Computed properties of ZrTiI5Br (Cm)

ZrTiI5Br was derived from Zr2I5Br (Amm2) by replacing 50% of the Zr by Ti in an ordered pattern.

VASP relaxed the cell in r2SCAN+D3(BJ), with PBE PAW potentials (Ti_sv, Br, Zr_sv, I), a 450 eV cutoff, Gaussian smearing of 0.1 eV. A copy was also relaxed with rev-vdW-DF2 (VASP).

Computing times, on virtual CPUs of a shared Intel Xeon server
Method | k-points | One run
r2SCAN+D3(BJ) (VASP) | 5×6×6 | not given
r2SCAN+D3(BJ) (GPAW) | 5×6×6 | 8.3 min on 8 CPUs
rev-vdW-DF2 (VASP) | 5×6×6 | not given
r2SCAN (VASP) | 5×6×6 | not given
HSE12s (VASP) | 3×3×3 | not given
PBEsol+DMFT (w2dynamics) | 6×6×6 | not given
One run is the wall time to compute the 8-atom cell from scratch, at fixed geometry with those k-points, plus any analysis of its bands, orbitals and charges, which differs between methods. DMFT's k-points and times are for primitive cells, which can have fewer atoms, and one run covers its bands and all the iterations of its loop.

r2SCAN+D3(BJ) tends to overstate a metal's moments. r2SCAN+D3(BJ) often misses the gap of magnetic compounds like this one. The formation energy's elemental references include the Br2 molecule and the I2 molecule. The density of states is a broadened average over interpolated bands, and can be 20% or more from the value at the Fermi level itself. The spins were started parallel, and another order may lie lower. A review of the runs doubts the spin moment per atom, as the k-mesh, or the interpolation on it, may be too coarse.

The crystal is monoclinic (Cm). Its primitive cell in extended XYZ format, in Å:
8
Lattice="6.4833 0 -0.0407 -0.0222 6.297 3.567 -0.0222 -6.297 3.567" pbc="T T T"
Br 3.298 0 2.107
Ti 4.849 0 -0.01
Zr 1.636 0 0.008
I 6.379 0 4.79
I 6.455 2.004 1.193
I 6.455 -2.004 1.193
I 3.226 2.038 5.951
I 3.226 -2.038 5.951

Property | Method and value
Formation energy (eV/atom) | r2SCAN+D3(BJ) gives −1.380, rev-vdW-DF2 gives −1.287
Spin moment per atom (μB) | r2SCAN+D3(BJ) gives 0.10, rev-vdW-DF2 gives 0.10
Volume per atom (Å³) | r2SCAN+D3(BJ) gives 36.40, rev-vdW-DF2 gives 35.42
Density of states within 0.4 eV of E_F (states/eV per atom) | r2SCAN+D3(BJ) gives 0.32, rev-vdW-DF2 gives 0.53

It has no band gap in r2SCAN+D3(BJ), and the states at the Fermi level are mainly Ti d. With 7×7×7 k-points in place of 5×6×6, r2SCAN+D3(BJ) gives a spin moment per atom of 0.14 μB. r2SCAN-L in the program VASP has no result, as it failed a test of convergence. The hybrid HSE06+D3(BJ) in the program VASP has no result, as it failed a test of convergence. Dynamical mean-field theory (PBEsol+DMFT in w2dynamics; U = 4.6 eV and J = 0.57 eV on Ti d; a static U of 3 eV on Br p and 3 eV on I p) describes the paramagnet at 600 K. Such results depend on U and J, and some true Mott insulators stay metals. The paramagnet is a bad metal, in which d electrons of Ti scatter too strongly to form quasiparticles, so it has no mass enhancement. It has unscreened d moments of up to 1.5 μB.

Its r2SCAN+D3(BJ) energy of mixing from Zr2I5Br and Ti2I5Br in the Amm2 structure is −12 meV/atom.